Crystal record: MnP4 (I4/mmm)

The starting structure is that of MnB4 (Immm), with B replaced by P.

We optimised the atoms and lattice with plane-wave PBEsol in VASP, keeping the symmetry. We then ran r2SCAN (Quantum ESPRESSO) on the result. For comparison we relaxed it with the machine-learned potential PET-OMat-S.

Computing times, on virtual CPUs of a shared server
Method | k-points | One run
PBEsol (VASP) | 10×10×10 | not given
r2SCAN (Quantum ESPRESSO) | 10×10×10 | 7.8 min on 4 CPUs
PET-OMat-S | n/a | under 1 s on 1 CPU
One run is the wall time to compute the 5-atom cell from scratch, at fixed geometry with those k-points, plus any analysis of its bands, orbitals and charges, which differs between methods.

A machine-learned potential finds that this structure, once disturbed, distorts and gains at least 330 meV per atom. The density of states is a broadened average over interpolated bands, and can be 20% or more from the value at the Fermi level itself. The formation energy's elemental references include antiferromagnetic fcc Mn and orthorhombic P. Bulk MnP4 was computed with parallel spins. At its relaxed geometry under PBEsol, the lower of two antiparallel starts ends about 55 meV per magnetic atom lower, so the moment, gap and stability given are not the ground state's.

The crystal is tetragonal (I4/mmm). Its primitive cell in JSON:
{"lattice_angstrom": [[-2.4754, 2.6823, 2.6823], [2.4754, -2.6823, 2.6823], [2.4754, 2.6823, -2.6823]], "species": ["P", "P", "P", "P", "Mn"], "fractional": [[0.5829, 0.2914, 0.2914], [0.0, 0.2914, 0.7086], [0.4171, 0.7086, 0.7086], [0.0, 0.7086, 0.2914], [0.0, 0.0, 0.0]]}

Property | Method and value
Formation energy (eV/atom) | PBEsol gives 0.097, PET-OMat-S gives 0.159
Spin moment per atom (μB) | PBEsol gives 0.31, r2SCAN gives 0.50
Volume per atom (Å³) | PBEsol gives 14.25, PET-OMat-S gives 14.98
Density of states at E_F (states/eV per atom) | PBEsol gives 0.51, r2SCAN gives 0.43

It has no band gap in PBEsol, and the states at the Fermi level are mainly Mn d.

At 0 K, PET-OMat-S finds it unstable, with imaginary vibration at the zone centre (down to 217i cm⁻¹). In PBEsol another structure, of space group P-1, lies 571 meV/atom lower.